Relaxed structures: MgInAlO4

One point defect at a time was put into MgInAlO4: O vacancy (next to 1 Al and 3 Mg); In-on-Al antisite; In vacancy. The perfect cell has 28 atoms. Its lattice was held, and the atoms relaxed.

MgInAlO4 (R3m), relaxed in PBE (VASP):
{"group": "R3m", "cell": {"a": 3.316, "c": 25.397}, "sites": [["Al", "3a", 0, 0, 0.7881], ["In", "3a", 0, 0, 0.0035], ["Mg", "3a", 0, 0, 0.215], ["O", "3a", 0, 0, 0.1231], ["O", "3a", 0, 0, 0.294], ["O", "3a", 0, 0, 0.7144], ["O", "3a", 0, 0, 0.862]]}

A neutral O vacancy (next to 1 Al and 3 Mg) in MgInAlO4 (R3m), 28-atom cell, relaxed in PBE (VASP):
{"group": "R3m", "cell": {"a": 6.633, "c": 25.397}, "sites": [["Al", "3a", 0, 0, 0.7853], ["Al", "9b", 0.0019, 0.5009, 0.7886], ["In", "3a", 0, 0, 0.0033], ["In", "9b", 0.0008, 0.5004, 0.0028], ["Mg", "3a", 0, 0, 0.2149], ["Mg", "9b", 0.1702, 0.3404, 0.5479], ["O", "3a", 0, 0, 0.1233], ["O", "3a", 0, 0, 0.2938], ["O", "3a", 0, 0, 0.7132], ["O", "9b", 0.167, 0.3341, 0.6273], ["O", "9b", 0.1674, 0.3347, 0.1953], ["O", "9b", 0.1676, 0.3353, 0.0484], ["O", "9b", 0.1699, 0.3399, 0.4578]]}

A neutral In-on-Al antisite in MgInAlO4 (R3m), 28-atom cell, relaxed in PBE (VASP):
{"group": "R3m", "cell": {"a": 6.633, "c": 25.397}, "sites": [["Al", "9b", 0.1672, 0.3344, 0.1214], ["In", "3a", 0, 0, 0.0026], ["In", "3a", 0, 0, 0.7877], ["In", "9b", 0.0036, 0.5018, 0.0017], ["Mg", "3a", 0, 0, 0.2148], ["Mg", "9b", 0.0057, 0.5029, 0.2163], ["O", "3a", 0, 0, 0.123], ["O", "3a", 0, 0, 0.2932], ["O", "3a", 0, 0, 0.7072], ["O", "3a", 0, 0, 0.87], ["O", "9b", 0.0024, 0.5012, 0.7138], ["O", "9b", 0.0036, 0.5018, 0.8629], ["O", "9b", 0.0309, 0.5155, 0.1239], ["O", "9b", 0.1667, 0.3334, 0.6272]]}

A neutral In vacancy in MgInAlO4 (R3m), 28-atom cell, spin-polarized, relaxed in PBE (VASP):
{"group": "R3m", "cell": {"a": 6.633, "c": 25.397}, "sites": [["Al", "3a", 0, 0, 0.7895], ["Al", "9b", 0.1674, 0.3348, 0.1203], ["In", "9b", 0.0023, 0.5011, 0.007], ["Mg", "3a", 0, 0, 0.2186], ["Mg", "9b", 0.0033, 0.5017, 0.2124], ["O", "3a", 0, 0, 0.1189], ["O", "3a", 0, 0, 0.2955], ["O", "3a", 0, 0, 0.7171], ["O", "3a", 0, 0, 0.8647], ["O", "9b", 0.01, 0.505, 0.8601], ["O", "9b", 0.0587, 0.5293, 0.2897], ["O", "9b", 0.1683, 0.3365, 0.4586], ["O", "9b", 0.175, 0.3499, 0.0493]]}
